Relaxed structures: Sc3RuCo2Sn3

In Sc3RuCo2Sn3, one Sn atom in 9 was replaced by As, In or Bi. All runs used one cell of 27 atoms, in which the atoms and the lattice relaxed.

Sc3RuCo2Sn3 (P-62m), spin-polarized, relaxed in r2SCAN:
{"group": "P-62m", "cell": {"a": 7.422, "c": 3.408}, "sites": [["Co", "2c", "1/3", "2/3", 0], ["Ru", "1b", 0, 0, 0.5], ["Sc", "3g", 0, 0.6119, 0.5], ["Sn", "3f", 0, 0.2852, 0]]}

As substituting for Sn in Sc3RuCo2Sn3 (P-62m), 1 in 9, spin-polarized, relaxed in r2SCAN:
27
Lattice="7.3352 0.0146 3.4645 -3.653 6.3273 3.4604 -3.6802 -6.3452 3.4645" pbc="T T T"
Ru -0.056 0.098 0.323
Sn -1.058 -1.857 1.838
Sn 2.138 -0.012 1.838
As -1.08 1.87 1.814
Ru -0.067 0.117 3.42
Sc 1.424 -2.467 3.517
Sc -2.892 0.078 3.467
Sc 1.378 2.543 3.467
Sc -2.226 3.856 3.479
Sc -2.385 -3.951 3.557
Sc 4.614 0.09 3.557
Sn -1.078 -1.851 5.092
Sn 2.142 0.009 5.092
Co 0.024 -4.289 5.166
Co -3.733 -2.183 5.206
Co 3.702 -2.165 5.166
Sn -5.413 -0.05 5.183
Sn -1.067 1.848 5.217
Co -3.732 2.084 5.215
Co 3.757 2.142 5.206
Co 0.061 4.274 5.215
Sn 2.75 4.663 5.183
Ru 0.029 -0.051 6.642
Sc -2.888 -0.06 6.818
Sc 1.496 2.471 6.818
Sc 1.483 -2.568 6.884
Sn -0.951 1.648 8.559

As substituting for Sn in Sc3RuCo2Sn3 (P-62m), 1 in 9, spin-polarized, relaxed in PBEsol:
27
Lattice="7.254 0.0173 3.4085 -3.6105 6.2535 3.4052 -3.642 -6.2735 3.4085" pbc="T T T"
Ru -0.048 0.082 0.338
Sn -1.08 -1.864 1.802
Sn 2.154 0.004 1.802
As -1.071 1.856 1.784
Sc 1.407 -2.437 3.445
Sc -2.867 0.097 3.411
Ru -0.063 0.11 3.352
Sc 1.35 2.531 3.411
Sc -2.195 3.802 3.428
Sc -2.351 -3.892 3.463
Sc 4.546 0.09 3.463
Sn -1.089 -1.837 5.006
Sn 2.135 0.025 5.006
Co 0.044 -4.188 5.057
Co -3.707 -2.18 5.116
Co 3.604 -2.132 5.057
Sn -5.334 -0.042 5.11
Sn -1.059 1.834 5.137
Co -3.656 2.031 5.15
Co 3.741 2.12 5.116
Co 0.07 4.182 5.15
Sn 2.703 4.599 5.11
Ru 0.037 -0.065 6.531
Sc 1.476 -2.557 6.78
Sc -2.877 -0.054 6.756
Sc 1.485 2.464 6.756
Sn -0.948 1.641 8.422

In substituting for Sn in Sc3RuCo2Sn3 (P-62m), 1 in 9, spin-polarized, relaxed in r2SCAN:
27
Lattice="7.456 -0.0016 3.4033 -3.7285 6.458 3.4014 -3.7266 -6.4579 3.4033" pbc="T T T"
Sn -1.048 -1.82 1.7
Sn 2.1 -0.002 1.7
In -1.06 1.836 1.7
Sc -2.27 -3.971 3.424
Sc 1.448 -2.509 3.421
Sc -2.87 -0.022 3.425
Ru 0.015 -0.027 3.444
Sc 4.574 -0.02 3.424
Sc 1.454 2.474 3.425
Sc -2.294 3.974 3.428
Sn 2.663 -4.612 5.122
Co -0.011 -4.343 5.113
Co -3.739 -2.16 5.1
Co 3.767 -2.162 5.113
Sn -1.065 -1.857 5.128
Sn -5.329 0.012 5.08
Sn 2.141 -0.006 5.128
Sn -1.071 1.855 5.086
Co -3.758 2.182 5.1
Co 3.74 2.158 5.1
Co -0.011 4.345 5.1
Sn 2.654 4.621 5.08
Sc 1.439 -2.493 6.765
Sc -2.884 0.028 6.764
Ru -0.008 0.013 6.798
Sc 1.418 2.512 6.764
Ru 0.014 -0.024 10.171

In substituting for Sn in Sc3RuCo2Sn3 (P-62m), 1 in 9, spin-polarized, relaxed in PBEsol:
27
Lattice="7.39 -0.0022 3.3069 -3.6969 6.4032 3.3069 -3.6931 -6.401 3.3069" pbc="T T T"
Sn -1.061 -1.842 1.65
Sn 2.126 -0.002 1.65
In -1.069 1.852 1.656
Sc -2.251 -3.913 3.307
Sc 1.438 -2.491 3.307
Sc -2.855 -0.015 3.306
Ru 0.016 -0.027 3.334
Sc 4.514 -0.007 3.307
Sc 1.441 2.465 3.306
Sc -2.264 3.922 3.3
Sn -1.07 1.853 4.941
Sn 2.627 -4.549 4.978
Co 0.001 -4.274 4.968
Co -3.683 -2.095 4.958
Co 3.701 -2.138 4.968
Sn -1.064 -1.859 4.975
Sn -5.251 0.013 4.95
Sn 2.142 -0.008 4.975
Co -3.693 2.14 4.952
Co 3.656 2.142 4.958
Co -0.006 4.268 4.952
Sn 2.614 4.554 4.95
Sc 1.436 -2.487 6.619
Sc -2.87 0.014 6.614
Ru -0.007 0.011 6.615
Sc 1.423 2.493 6.614
Ru 0.011 -0.018 9.897

Bi substituting for Sn in Sc3RuCo2Sn3 (P-62m), 1 in 9, spin-polarized, relaxed in r2SCAN:
27
Lattice="7.3989 -0.0176 3.4797 -3.713 6.4312 3.4763 -3.6842 -6.4164 3.4797" pbc="T T T"
Sn -0.975 -1.711 1.71
Sn 1.969 -0.011 1.71
Bi -0.998 1.729 1.719
Sc -2.214 -3.907 3.362
Sc 4.49 -0.036 3.362
Sc -2.283 3.954 3.394
Sc 1.398 -2.421 3.563
Sc -2.803 -0.035 3.577
Sc 1.432 2.41 3.577
Ru 0.004 -0.007 3.725
Sn 2.637 -4.567 5.14
Co -0.046 -4.29 5.232
Co -3.657 -2.148 5.216
Co 3.738 -2.105 5.232
Sn -5.255 0.014 5.159
Co 3.689 2.093 5.216
Co -3.667 2.204 5.208
Co -0.075 4.278 5.208
Sn 2.615 4.558 5.159
Sn -1.066 -1.871 5.306
Sn 2.153 -0.013 5.306
Sn -1.074 1.86 5.319
Sc 1.452 -2.515 6.953
Sc -2.918 -0.013 6.976
Ru 0.003 -0.005 6.965
Sc 1.47 2.521 6.976
Ru 0 0.001 10.18

Bi substituting for Sn in Sc3RuCo2Sn3 (P-62m), 1 in 9, spin-polarized, relaxed in PBEsol:
27
Lattice="7.3048 -0.0208 3.4164 -3.6702 6.357 3.4161 -3.6344 -6.3365 3.4164" pbc="T T T"
Sn -0.965 -1.701 1.684
Sn 1.956 -0.014 1.684
Bi -0.991 1.716 1.696
Sc -2.16 -3.839 3.339
Sc 4.405 -0.049 3.339
Sc -2.24 3.88 3.373
Sc 1.394 -2.414 3.453
Sc -2.78 -0.05 3.482
Sc 1.433 2.383 3.482
Ru 0.006 -0.011 3.695
Sn 2.593 -4.492 5.053
Co -0.019 -4.265 5.137
Co -3.651 -2.102 5.112
Co 3.703 -2.116 5.137
Sn -5.171 0.021 5.063
Co 3.646 2.111 5.112
Co -3.67 2.174 5.111
Co -0.048 4.265 5.111
Sn 2.567 4.489 5.063
Sn -1.072 -1.881 5.214
Sn 2.166 -0.012 5.214
Sn -1.084 1.878 5.21
Sc 1.435 -2.486 6.832
Sc -2.89 -0.002 6.848
Ru -0.004 0.007 6.83
Sc 1.447 2.502 6.848
Ru -0.003 0.004 9.988
